Relaxed structures: SnF2

The crystal structure of SnF2 was changed from P41212 to fluorite, P212121 or rutile. The composition was held, and the atoms and the lattice relaxed within each structure's symmetry.

SnF2 (P41212), relaxed in LDA (SIESTA):
{"group": "P4_12_12", "cell": {"a": 4.856, "c": 7.821}, "sites": [["F", "8b", 0.1297, 0.2473, 0.1852], ["Sn", "4a", 0.0436, 0.0436, 0.5]]}

SnF2 (P212121), relaxed in PBEsol (Quantum ESPRESSO):
{"group": "P2_12_12_1", "cell": {"a": 5.053, "b": 5.076, "c": 8.174}, "sites": [["F", "4a", 0.0009, 0.3611, 0.0511], ["F", "4a", 0.1086, 0.7523, 0.8017], ["Sn", "4a", 0.2321, 0.9829, 0.1249]]}

SnF2 (P212121), relaxed in PBE (GPAW):
{"group": "P2_12_12_1", "cell": {"a": 5.251, "b": 5.268, "c": 8.571}, "sites": [["F", "4a", 0.0107, 0.6406, 0.957], ["F", "4a", 0.1063, 0.2658, 0.2089], ["Sn", "4a", 0.2483, 0.0044, 0.3742]]}

SnF2 (P42/mnm), unstable to distortion according to a learned potential, relaxed in PBEsol (Quantum ESPRESSO):
{"group": "P4_2/mnm", "cell": {"a": 5.467, "c": 3.8}, "sites": [["F", "4f", 0.1938, 0.8062, 0.5], ["Sn", "2a", 0, 0, 0]]}

SnF2 (P42/mnm), unstable to distortion according to a learned potential, relaxed in LDA (SIESTA):
{"group": "P4_2/mnm", "cell": {"a": 5.276, "c": 3.842}, "sites": [["F", "4f", 0.1888, 0.8112, 0.5], ["Sn", "2a", 0, 0, 0]]}
